Relaxed structures: Ga4C

The crystal structure of Ga4C was changed from P-43m to R-3m or Pm-3m. The composition was held, and the atoms and the lattice relaxed within each structure's symmetry.

Ga4C (P-43m), unstable to distortion according to a learned potential, relaxed in r2SCAN (VASP):
{"group": "P-43m", "cell": {"a": 4.296}, "sites": [["C", "1a", 0, 0, 0], ["Ga", "4e", 0.2748, 0.2748, 0.2748]]}

Ga4C (P-43m), unstable to distortion according to a learned potential, relaxed in LDA (Quantum ESPRESSO):
{"group": "P-43m", "cell": {"a": 4.223}, "sites": [["C", "1a", 0, 0, 0], ["Ga", "4e", 0.2751, 0.2751, 0.2751]]}

Ga4C (P-43m), unstable to distortion according to a learned potential, relaxed in PBEsol+D3(BJ) (GPAW):
{"group": "P-43m", "cell": {"a": 4.259}, "sites": [["C", "1a", 0, 0, 0], ["Ga", "4e", 0.2764, 0.2764, 0.2764]]}

Ga4C (P-43m), unstable to distortion according to a learned potential, relaxed in MS2 (GPAW):
{"group": "P-43m", "cell": {"a": 4.298}, "sites": [["C", "1a", 0, 0, 0], ["Ga", "4e", 0.2763, 0.2763, 0.2763]]}

Ga4C (P-43m), unstable to distortion according to a learned potential, relaxed in PBE (CP2K):
{"group": "P-43m", "cell": {"a": 4.384}, "sites": [["C", "1a", 0, 0, 0], ["Ga", "4e", 0.272, 0.272, 0.272]]}

Ga4C (R-3m), unstable to distortion according to a learned potential, relaxed in r2SCAN (VASP):
{"group": "R-3m", "cell": {"a": 3.213, "c": 25.881}, "sites": [["C", "3a", 0, 0, 0], ["Ga", "6c", 0, 0, 0.1254], ["Ga", "6c", 0, 0, 0.3754]]}

Ga4C (R-3m), unstable to distortion according to a learned potential, relaxed in LDA (Quantum ESPRESSO):
{"group": "R-3m", "cell": {"a": 3.165, "c": 25.439}, "sites": [["C", "3a", 0, 0, 0], ["Ga", "6c", 0, 0, 0.1255], ["Ga", "6c", 0, 0, 0.3757]]}

Ga4C (R-3m), unstable to distortion according to a learned potential, relaxed in PBE (CP2K):
{"group": "R-3m", "cell": {"a": 3.26, "c": 26.648}, "sites": [["C", "3a", 0, 0, 0], ["Ga", "6c", 0, 0, 0.1242], ["Ga", "6c", 0, 0, 0.3743]]}

Ga4C (Pm-3m), unstable to distortion according to a learned potential, relaxed in LDA (Quantum ESPRESSO):
{"group": "Pm-3m", "cell": {"a": 4.238}, "sites": [["C", "1b", 0.5, 0.5, 0.5], ["Ga", "1a", 0, 0, 0], ["Ga", "3c", 0, 0.5, 0.5]]}

Ga4C (Pm-3m), unstable to distortion according to a learned potential, relaxed in PBEsol+D3(BJ) (GPAW):
{"group": "Pm-3m", "cell": {"a": 4.268}, "sites": [["C", "1b", 0.5, 0.5, 0.5], ["Ga", "1a", 0, 0, 0], ["Ga", "3c", 0, 0.5, 0.5]]}

Ga4C (Pm-3m), unstable to distortion according to a learned potential, relaxed in MS2 (GPAW):
{"group": "Pm-3m", "cell": {"a": 4.308}, "sites": [["C", "1b", 0.5, 0.5, 0.5], ["Ga", "1a", 0, 0, 0], ["Ga", "3c", 0, 0.5, 0.5]]}

Ga4C (Pm-3m), unstable to distortion according to a learned potential, relaxed in PBE (CP2K):
{"group": "Pm-3m", "cell": {"a": 4.388}, "sites": [["C", "1b", 0.5, 0.5, 0.5], ["Ga", "1a", 0, 0, 0], ["Ga", "3c", 0, 0.5, 0.5]]}
